Relaxed structures: CaMnTe2

In CaMnTe2, every Ca atom was replaced by Zn, Cd or Pb. Each began in the structure of CaMnTe2, and the atoms and the lattice relaxed within its symmetry.

PbMnTe2 (C2/m), held on the lattice of CaMnTe2, spin-polarized, relaxed in PBE (VASP):
{"group": "C2/m", "cell": {"a": 7.509, "b": 4.306, "c": 7.493, "beta": 109.62}, "sites": [["Mn", "2a", 0, 0, 0], ["Pb", "2d", 0, 0.5, 0.5], ["Te", "4i", 0.2361, 0.5, 0.2102]]}
